Relaxed structures: Cu8In3Sn

One point defect at a time was put into Cu8In3Sn: Cu vacancy (site 1 of 4); In vacancy (next to 12 Cu, 1 In and 3 Sn); N interstitial. The perfect cell has 36 atoms. Its lattice was held, and the atoms relaxed.

Cu8In3Sn (Cm), relaxed in r2SCAN:
{"group": "Cm", "cell": {"a": 8.687, "b": 5.015, "c": 8.626, "beta": 109.61}, "sites": [["Cu", "2a", 0.0002, 0.5, 0.5001], ["Cu", "2a", 0.2501, 0, 0.2504], ["Cu", "2a", 0.2503, 0.5, 0.75], ["Cu", "2a", 0.5, 0.5, 0], ["Cu", "4b", 0.0001, 0.2499, 0.7504], ["Cu", "4b", 0.4998, 0.2499, 0.2502], ["In", "2a", 0.1867, 0, 0.56], ["In", "2a", 0.3112, 0, 0.9334], ["In", "2a", 0.3143, 0.5, 0.4429], ["Sn", "2a", 0.188, 0.5, 0.0641]]}

A neutral Cu vacancy (site 1 of 4) in Cu8In3Sn (Cm), 36-atom cell, relaxed in r2SCAN:
35
Lattice="-2.5076 -1.4478 -8.1257 -7.5227 4.3433 0 7.5227 4.3433 0" pbc="T T T"
Sn -0.034 -0.02 -7.599
Sn 2.55 4.318 -7.62
Sn -2.508 4.393 -7.62
Cu -2.503 -0.009 -6.121
Cu -6.264 2.168 -6.085
Cu -3.75 2.181 -6.107
Cu -1.254 2.177 -6.085
Cu 1.252 2.161 -6.092
Cu 3.768 2.175 -6.145
Cu -5.025 4.347 -6.092
Cu 0.014 4.349 -6.107
Cu -1.259 6.523 -6.121
In 0.004 0.002 -4.492
In -2.507 4.335 -4.539
In 2.501 4.348 -4.539
Cu -2.511 1.448 -4.063
Cu 2.508 1.448 -4.062
Cu -0.002 5.787 -4.063
In -5.013 2.894 -3.559
In 0 2.898 -3.559
In 5.011 2.893 -3.609
Cu -1.243 0.714 -1.999
Cu 1.243 0.717 -1.975
Cu -2.499 2.89 -2.018
Cu 2.498 2.893 -2.031
Cu -3.769 5.06 -2.031
Cu -1.263 5.077 -2.038
Cu 1.253 5.077 -2.018
Cu 3.766 5.055 -2.038
Cu -0.003 7.253 -1.999
In -5.015 2.896 -0.524
In 0 2.896 -0.524
In 5.01 2.893 -0.549
Cu -2.511 4.35 0
Cu 2.511 4.337 0

A neutral Cu vacancy (site 1 of 4) in Cu8In3Sn (Cm), 36-atom cell, relaxed in PBEsol:
35
Lattice="-2.4976 -1.442 -8.0901 -7.4929 4.326 0 7.4929 4.326 0" pbc="T T T"
Sn -0.04 -0.023 -7.563
Sn 2.547 4.296 -7.586
Sn -2.499 4.384 -7.586
Cu -2.493 -0.009 -6.101
Cu -6.239 2.16 -6.058
Cu -3.735 2.172 -6.079
Cu -1.249 2.169 -6.058
Cu 1.247 2.153 -6.065
Cu 3.753 2.167 -6.121
Cu -5.004 4.329 -6.065
Cu 0.014 4.332 -6.079
Cu -1.254 6.498 -6.101
In 0.005 0.003 -4.469
In -2.497 4.317 -4.519
In 2.49 4.331 -4.519
Cu -2.498 1.437 -4.045
Cu 2.496 1.441 -4.044
Cu -0.005 5.771 -4.045
In 4.99 2.881 -3.597
In -4.992 2.882 -3.543
In 0 2.887 -3.543
Cu -1.238 0.711 -1.983
Cu 1.238 0.715 -1.959
Cu -2.488 2.878 -2.012
Cu 2.486 2.881 -2.023
Cu -3.755 5.038 -2.023
Cu 3.751 5.033 -2.03
Cu -1.258 5.058 -2.03
Cu 1.248 5.058 -2.012
Cu -0.003 7.224 -1.983
In -4.99 2.881 -0.523
In 0 2.89 -0.523
In 4.985 2.878 -0.549
Cu -2.5 4.332 0
Cu 2.501 4.321 0

A neutral In vacancy (next to 12 Cu, 1 In and 3 Sn) in Cu8In3Sn (Cm), 36-atom cell, relaxed in r2SCAN:
35
Lattice="-2.5076 -1.4478 -8.1257 -7.5227 4.3433 0 7.5227 4.3433 0" pbc="T T T"
Sn 0.355 0.205 -7.76
Sn 2.511 3.964 -7.755
Sn -2.835 4.536 -7.755
Cu -2.452 0.003 -6.088
Cu -6.244 2.106 -6.09
Cu -3.782 2.115 -6.089
Cu -1.299 2.226 -6.09
Cu 1.234 2.181 -6.062
Cu 3.786 2.186 -6.053
Cu -5.017 4.322 -6.062
Cu -0.059 4.354 -6.089
Cu -1.223 6.562 -6.088
In -0.069 -0.04 -4.594
In 2.573 4.313 -4.593
In -2.501 4.415 -4.593
Cu -2.508 1.445 -4.064
Cu 2.508 1.448 -4.063
Cu -0.003 5.792 -4.064
In -5.017 2.9 -3.559
In 0.004 2.892 -3.559
In 5.011 2.893 -3.113
Cu -2.509 2.896 -2.06
Cu 1.254 5.065 -2.06
Cu -1.227 0.747 -2.043
Cu 1.255 0.724 -2.045
Cu 2.472 2.908 -2.041
Cu -3.768 5.03 -2.041
Cu -1.242 5.024 -2.039
Cu 3.73 5.099 -2.039
Cu 0.033 7.25 -2.043
In -5.023 2.901 -0.448
In 0.001 2.886 -0.448
Cu 0.064 0.037 0
Cu -2.503 4.25 0
Cu 2.429 4.394 0

A neutral In vacancy (next to 12 Cu, 1 In and 3 Sn) in Cu8In3Sn (Cm), 36-atom cell, relaxed in PBEsol:
35
Lattice="-2.4976 -1.442 -8.0901 -7.4929 4.326 0 7.4929 4.326 0" pbc="T T T"
Cu -2.425 -1.4 -8.088
Sn 0.371 0.214 -7.736
Sn 2.501 3.913 -7.735
Sn -2.854 4.535 -7.735
Cu -2.445 0.004 -6.057
Cu -6.218 2.1 -6.058
Cu -3.763 2.115 -6.058
Cu -1.29 2.217 -6.058
Cu -0.05 4.335 -6.058
Cu -1.219 6.532 -6.057
Cu 1.227 2.169 -6.03
Cu 3.771 2.177 -6.019
Cu -5.001 4.304 -6.03
In -0.072 -0.041 -4.583
In 2.563 4.301 -4.583
In -2.486 4.395 -4.583
Cu -2.498 1.44 -4.045
Cu 2.498 1.442 -4.043
Cu -0.002 5.769 -4.045
In -4.996 2.891 -3.537
In 0.006 2.88 -3.537
In 4.99 2.881 -3.097
Cu -1.217 0.744 -2.04
Cu 1.254 0.724 -2.033
Cu -2.499 2.88 -2.049
Cu 2.46 2.901 -2.037
Cu -3.751 5.006 -2.037
Cu -1.24 5.001 -2.036
Cu 1.245 5.048 -2.049
Cu 3.711 5.078 -2.036
Cu 0.036 7.226 -2.04
In -5.002 2.886 -0.432
In -0.001 2.877 -0.432
Cu -2.495 4.227 0.001
Cu 2.413 4.378 0.001

A neutral N interstitial in Cu8In3Sn (Cm), 36-atom cell, relaxed in r2SCAN:
37
Lattice="-2.5076 -1.4478 -8.1257 -7.5227 4.3433 0 7.5227 4.3433 0" pbc="T T T"
Cu 0.155 2.805 -8.109
Cu -2.573 7.106 -8.094
Sn -2.356 3.97 -7.765
Sn -7.464 4.334 -7.579
Sn 2.432 4.303 -7.577
N -3.701 5.521 -7.37
Cu -0.093 4.404 -6.186
Cu -2.419 0.055 -6.145
Cu -6.184 2.16 -6.058
Cu -3.714 2.181 -6.088
Cu -1.22 2.199 -6.061
Cu -4.974 4.398 -6.128
Cu -1.138 6.638 -6.058
Cu 1.238 2.274 -5.927
Cu 3.787 2.321 -5.852
In -2.448 4.335 -4.556
In 2.549 4.35 -4.503
In -7.414 4.386 -4.533
Cu -2.471 1.42 -4.077
Cu 0.074 5.703 -4.09
Cu -5.026 5.724 -3.988
In -2.385 7.246 -3.677
In -4.937 2.887 -3.586
In 0.019 2.901 -3.534
Cu -1.227 0.653 -2.08
Cu -2.494 2.844 -2.065
Cu -1.207 4.987 -2.059
Cu 3.791 5.018 -2.065
Cu 0.067 7.197 -2.134
Cu 2.45 2.846 -2.004
Cu -3.738 5.005 -2.02
Cu 1.317 5.043 -2.031
Cu -6.243 4.989 -1.942
In -2.591 7.168 -0.839
In -0.053 2.645 -0.557
In -5.025 2.886 -0.537
Cu -2.491 4.216 -0.01

A neutral N interstitial in Cu8In3Sn (Cm), 36-atom cell, relaxed in PBEsol:
37
Lattice="-2.4976 -1.442 -8.0901 -7.4929 4.326 0 7.4929 4.326 0" pbc="T T T"
Cu 0.152 2.793 -8.076
Cu -2.571 7.069 -8.055
Sn -2.342 3.963 -7.737
Sn -7.432 4.319 -7.538
Sn 2.433 4.276 -7.547
N -3.702 5.503 -7.324
Cu -0.082 4.386 -6.161
Cu -2.404 0.056 -6.126
Cu -3.696 2.174 -6.062
Cu -4.952 4.381 -6.102
Cu -6.158 2.154 -6.032
Cu -1.213 2.193 -6.035
Cu -1.138 6.602 -6.035
Cu 1.236 2.26 -5.906
Cu 3.772 2.319 -5.816
In -2.442 4.323 -4.545
In 2.536 4.333 -4.484
In -7.385 4.363 -4.507
Cu -2.458 1.414 -4.061
Cu 0.074 5.682 -4.072
Cu -5.016 5.694 -3.969
In -2.373 7.219 -3.658
In -4.916 2.873 -3.566
In 0.015 2.892 -3.523
Cu -1.223 0.65 -2.068
Cu -2.478 2.834 -2.055
Cu -1.206 4.972 -2.054
Cu 3.775 5.001 -2.059
Cu 0.063 7.165 -2.117
Cu 2.436 2.833 -1.999
Cu -3.724 4.982 -2.015
Cu 1.313 5.022 -2.027
Cu -6.219 4.966 -1.924
In -2.589 7.138 -0.838
In -0.047 2.639 -0.557
In -4.999 2.878 -0.531
Cu -2.476 4.208 -0.01
